Relaxed structures: MnTe2

The amount of Bi in MnTe2 was varied, by putting it in place of one Te atom in cells of 24 and 12 atoms. In each cell the atoms and the lattice relaxed.

MnTe2 (Pa-3), spin-polarized, relaxed in revTPSS (VASP):
{"group": "Pa-3", "cell": {"a": 6.609}, "sites": [["Mn", "4a", 0, 0, 0], ["Te", "8c", 0.1367, 0.6367, 0.8633]]}

Bi substituting for Te in MnTe2 (Pa-3), 6.25% Bi, spin-polarized, relaxed in PBE (VASP):
{"group": "R3", "cell": {"a": 9.552, "c": 22.926}, "sites": [["Bi", "3a", 0, 0, 0.1835], ["Mn", "3a", 0, 0, 0.0009], ["Mn", "3a", 0, 0, 0.5006], ["Mn", "9b", 0.0109, 0.5052, 0.4998], ["Mn", "9b", 0.1665, 0.8317, 0.3334], ["Te", "3a", 0, 0, 0.315], ["Te", "3a", 0, 0, 0.6799], ["Te", "3a", 0, 0, 0.816], ["Te", "9b", 0.0107, 0.754, 0.4403], ["Te", "9b", 0.0139, 0.7576, 0.9388], ["Te", "9b", 0.0862, 0.407, 0.2265], ["Te", "9b", 0.0916, 0.4098, 0.7292]]}

Bi substituting for Te in MnTe2 (Pa-3), 12.5% Bi, spin-polarized, relaxed in PBE (VASP):
{"group": "R3", "cell": {"a": 9.647, "c": 11.342}, "sites": [["Bi", "3a", 0, 0, 0.3622], ["Mn", "3a", 0, 0, 0.002], ["Mn", "9b", 0.1714, 0.3428, 0.3335], ["Te", "3a", 0, 0, 0.6265], ["Te", "9b", 0.0145, 0.7564, 0.123], ["Te", "9b", 0.0888, 0.4101, 0.5466]]}

Bi substituting for Te in MnTe2 (Pa-3), 12.5% Bi, spin-polarized, relaxed in revTPSS (VASP):
{"group": "R3", "cell": {"a": 9.54, "c": 11.222}, "sites": [["Bi", "3a", 0, 0, 0.3602], ["Mn", "3a", 0, 0, 0.0024], ["Mn", "9b", 0.1713, 0.3427, 0.3338], ["Te", "3a", 0, 0, 0.6266], ["Te", "9b", 0.0174, 0.7579, 0.1223], ["Te", "9b", 0.0904, 0.4094, 0.5475]]}
